Relaxed structures: PbTe

The amount of Re in PbTe was varied, by putting it in place of one Pb atom in cells of 54, 32 and 16 atoms. In each cell the atoms and the lattice relaxed.

PbTe (Fm-3m), relaxed in HSE03 (VASP):
{"group": "Fm-3m", "cell": {"a": 6.518}, "sites": [["Pb", "4a", 0, 0, 0], ["Te", "4b", 0, 0, 0.5]]}

Re substituting for Pb in PbTe (Fm-3m), 3.7% Re, spin-polarized, relaxed in r2SCAN (our DFT code):
{"group": "Fm-3m", "cell": {"a": 19.499}, "sites": [["Pb", "24e", 0, 0, 0.3316], ["Pb", "32f", 0.167, 0.167, 0.333], ["Pb", "48h", 0, 0.1653, 0.1653], ["Re", "4a", 0, 0, 0], ["Te", "4b", 0, 0, 0.5], ["Te", "24e", 0, 0, 0.1429], ["Te", "32f", 0.1664, 0.1664, 0.1664], ["Te", "48i", 0, 0.1662, 0.3338]]}

Re substituting for Pb in PbTe (Fm-3m), 3.7% Re, spin-polarized, relaxed in PBEsol (our DFT code):
{"group": "Fm-3m", "cell": {"a": 19.221}, "sites": [["Pb", "24e", 0, 0, 0.3305], ["Pb", "32f", 0.1672, 0.1672, 0.3328], ["Pb", "48h", 0, 0.1659, 0.1659], ["Re", "4a", 0, 0, 0], ["Te", "4b", 0, 0, 0.5], ["Te", "24e", 0, 0, 0.1428], ["Te", "32f", 0.1664, 0.1664, 0.1664], ["Te", "48i", 0, 0.1663, 0.3337]]}

Re substituting for Pb in PbTe (Fm-3m), 3.7% Re, spin-polarized, relaxed in r2SCAN+rVV10 (our DFT code):
{"group": "Fm-3m", "cell": {"a": 19.36}, "sites": [["Pb", "24e", 0, 0, 0.3308], ["Pb", "32f", 0.1671, 0.1671, 0.3329], ["Pb", "48h", 0, 0.1656, 0.1656], ["Re", "4a", 0, 0, 0], ["Te", "4b", 0, 0, 0.5], ["Te", "24e", 0, 0, 0.1436], ["Te", "32f", 0.1664, 0.1664, 0.1664], ["Te", "48i", 0, 0.1663, 0.3337]]}

Re substituting for Pb in PbTe (Fm-3m), 6.25% Re, spin-polarized, relaxed in r2SCAN (our DFT code):
{"group": "R3m", "cell": {"a": 18.336, "c": 11.293}, "sites": [["Pb", "9b", 0.0194, 0.5097, 0.9723], ["Pb", "9b", 0.0816, 0.1632, 0.6707], ["Pb", "9b", 0.1672, 0.0836, 0.3308], ["Pb", "18c", 0.0841, 0.4163, 0.6602], ["Re", "3a", 0, 0, 0.0003], ["Te", "3a", 0, 0, 0.5034], ["Te", "9b", 0.0733, 0.1465, 0.1516], ["Te", "9b", 0.1412, 0.0706, 0.865], ["Te", "9b", 0.1669, 0.3338, 0.835], ["Te", "18c", 0.084, 0.4162, 0.1699]]}

Re substituting for Pb in PbTe (Fm-3m), 6.25% Re, spin-polarized, relaxed in PBEsol (our DFT code):
{"group": "R3m", "cell": {"a": 18.121, "c": 11.056}, "sites": [["Pb", "9b", 0.0843, 0.1686, 0.6655], ["Pb", "9b", 0.1638, 0.0819, 0.3304], ["Pb", "9b", 0.1777, 0.3555, 0.3587], ["Pb", "18c", 0.0005, 0.2489, 0.0039], ["Re", "3a", 0, 0, 0.9958], ["Te", "3a", 0, 0, 0.5011], ["Te", "9b", 0.0694, 0.1388, 0.1363], ["Te", "9b", 0.1438, 0.0719, 0.8514], ["Te", "9b", 0.1667, 0.3334, 0.8345], ["Te", "18c", 0.0004, 0.2506, 0.4991]]}

Re substituting for Pb in PbTe (Fm-3m), 6.25% Re, spin-polarized, relaxed in HSE03 (VASP):
{"group": "R3m", "cell": {"a": 18.301, "c": 11.21}, "sites": [["Pb", "9b", 0.0204, 0.5102, 0.9752], ["Pb", "9b", 0.0814, 0.1628, 0.672], ["Pb", "9b", 0.1676, 0.0838, 0.3319], ["Pb", "18c", 0.0842, 0.4169, 0.6615], ["Re", "3a", 0, 0, 0.0027], ["Te", "3a", 0, 0, 0.5007], ["Te", "9b", 0.0735, 0.147, 0.1494], ["Te", "9b", 0.14, 0.07, 0.8655], ["Te", "9b", 0.1668, 0.3336, 0.833], ["Te", "18c", 0.0841, 0.4164, 0.1679]]}

Re substituting for Pb in PbTe (Fm-3m), 6.25% Re, spin-polarized, relaxed in HSE06 (VASP):
{"group": "R3m", "cell": {"a": 18.264, "c": 11.183}, "sites": [["Pb", "9b", 0.0837, 0.1673, 0.6682], ["Pb", "9b", 0.1629, 0.0814, 0.3278], ["Pb", "9b", 0.1766, 0.3533, 0.3579], ["Pb", "18c", 0.0008, 0.2499, 0.0051], ["Re", "3a", 0, 0, 0.9975], ["Te", "3a", 0, 0, 0.4997], ["Te", "9b", 0.0003, 0.5001, 0.5007], ["Te", "9b", 0.0701, 0.1403, 0.1354], ["Te", "9b", 0.1473, 0.0736, 0.851], ["Te", "18c", 0.0012, 0.2503, 0.4992]]}

Re substituting for Pb in PbTe (Fm-3m), 12.5% Re, spin-polarized, relaxed in r2SCAN (our DFT code):
{"group": "R3m", "cell": {"a": 9.046, "c": 22.411}, "sites": [["Pb", "3a", 0, 0, 0.4726], ["Pb", "9b", 0.0032, 0.5016, 0.5024], ["Pb", "9b", 0.1691, 0.3382, 0.3317], ["Re", "3a", 0, 0, 0.0005], ["Te", "3a", 0, 0, 0.2513], ["Te", "3a", 0, 0, 0.7517], ["Te", "9b", 0.0337, 0.5168, 0.743], ["Te", "9b", 0.1903, 0.3806, 0.5975]]}

Re substituting for Pb in PbTe (Fm-3m), 12.5% Re, spin-polarized, relaxed in PBEsol (our DFT code):
{"group": "R3m", "cell": {"a": 8.898, "c": 22.13}, "sites": [["Pb", "3a", 0, 0, 0.4721], ["Pb", "9b", 0.0017, 0.5008, 0.5033], ["Pb", "9b", 0.1686, 0.3373, 0.3338], ["Re", "3a", 0, 0, 0.0011], ["Te", "3a", 0, 0, 0.2518], ["Te", "3a", 0, 0, 0.7519], ["Te", "9b", 0.0413, 0.5207, 0.7407], ["Te", "9b", 0.191, 0.3819, 0.5966]]}

Re substituting for Pb in PbTe (Fm-3m), 12.5% Re, spin-polarized, relaxed in r2SCAN+rVV10 (our DFT code):
{"group": "R3m", "cell": {"a": 8.983, "c": 22.145}, "sites": [["Pb", "3a", 0, 0, 0.4785], ["Pb", "9b", 0.0025, 0.5012, 0.5023], ["Pb", "9b", 0.1688, 0.3375, 0.3322], ["Re", "3a", 0, 0, 0.001], ["Te", "3a", 0, 0, 0.2515], ["Te", "3a", 0, 0, 0.7518], ["Te", "9b", 0.0328, 0.5164, 0.7432], ["Te", "9b", 0.1893, 0.3785, 0.597]]}
